Crystal record: Tl2YAuCl6 (Fm-3m)

This crystal was built from K2YAuCl6 (Fm-3m) by replacing K by Rb, then replacing Rb by Tl.

PBE: plane-wave DFT (VASP), gave the structure
PBE0@PBE: hybrid DFT (GPAW), at the PBE geometry
PET-MAD-S 1.6: machine-learned potential, relaxed for itself

Computing times, on virtual CPUs of a shared server
Method | k-points | One run
PBE (VASP) | 4×4×4 | not given
PBE0@PBE (GPAW) | 2×2×2 | 69 s on 2 CPUs
PET-MAD-S 1.6 | n/a | under 1 s on 1 CPU
One run is the wall time to compute the 10-atom cell from scratch, at fixed geometry with those k-points, plus any analysis of its bands, orbitals and charges, which differs between methods.

A machine-learned potential finds that this structure, once disturbed, distorts and gains at least 100 meV per atom. Spin-orbit coupling is left out of the properties listed below, though the crystal holds Tl.

Cubic, Fm-3m (No. 225), with a = 10.699 Å
Cl 24e (0, 0, 0.2455)
Tl 8c (1/4, 1/4, 1/4)
Y 4a (0, 0, 0)
Au 4b (0, 0, 1/2)

Y has 6 Cl at 2.63 Å; Au has 6 Cl at 2.72 Å.

Property | Method and value
Band gap (eV) | PBE gives 2.06, PBE0@PBE gives 4.16
Formation energy (eV/atom) | PBE gives −1.286, PET-MAD-S 1.6 gives −1.495
Volume per atom (Å³) | PBE gives 30.61, PET-MAD-S 1.6 gives 29.92
Harmonic-mean electron mass (m_e) | PBE gives 0.486
Harmonic-mean hole mass (m_e) | PBE gives 0.85
Mean electronic permittivity | PBE gives 3.96
Highest TO phonon at Γ (cm⁻¹) | PBE gives 291, PET-MAD-S 1.6 gives 322

In PBE the gap is indirect; the valence edge is mainly Au d and Cl p; the conduction edge is mainly Au s and Y d.

At 0 K, PBE finds it unstable, with imaginary vibration at the zone centre (down to 64i cm⁻¹).